VW3Ge4Si4 (Imm2)

VW3Ge4Si4 was built from MoGeSi (I4mm; itself made from MoSi2 by substitution) by replacing 25% of the Mo by V in an ordered pattern, then replacing Mo by W.

How was it computed?
Quantum ESPRESSO relaxed the cell in PBE, with GBRV 1.5 ultrasoft PBE pseudopotentials, cutoffs of 50 Ry for the orbitals and 400 Ry for the density, and Gaussian smearing of 0.1 eV. A copy was also relaxed with the machine-learned potential MACE-MPA-0 and revTPSS (VASP).

Computing times, on virtual CPUs of a shared server
Method | k-points | One run
PBE (Quantum ESPRESSO) | 7×7×7 | 1.9 min on 16 CPUs
revTPSS (VASP) | 7×7×7 | not given
MACE-MPA-0 | n/a | under 1 s on 1 CPU
One run is the wall time to compute the 12-atom cell from scratch, at fixed geometry with those k-points, plus any analysis of its bands, orbitals and charges, which differs between methods.

The density of states is a broadened average over interpolated bands, and can be 20% or more from the value at the Fermi level itself.

Where are the atoms?
The crystal is orthorhombic, Imm2 (No. 44), with a = 4.619 Å, b = 9.240 Å, c = 8.068 Å. Its sites are Si 4d (0, 0.247, 0.839), 2b (0, 1/2, 0.339), 2a (0, 0, 0.336); Ge 2a (0, 0, 0.671), 4d (0, 0.245, 0.164), 2b (1/2, 0, 0.163); V 2a (0, 0, 0.997); W 4d (0, 0.250, 0.496), 2b (1/2, 0, 0.496).

What is known of its stability?
At 0 K, MACE-MPA-0 finds no imaginary vibration in a supercell of 24 atoms.

What does the calculation predict?
Property | Method and value
Formation energy (eV/atom) | PBE gives −0.145, MACE-MPA-0 gives −0.188, revTPSS gives −0.323
Volume per atom (Å³) | PBE gives 14.35, MACE-MPA-0 gives 14.21, revTPSS gives 13.89
Bulk modulus (GPa) | MACE-MPA-0 gives 190
Density of states within 0.4 eV of E_F (states/eV per atom) | PBE gives 0.29, revTPSS gives 0.27

It has no band gap in PBE, and the states at the Fermi level are mainly W d and V d.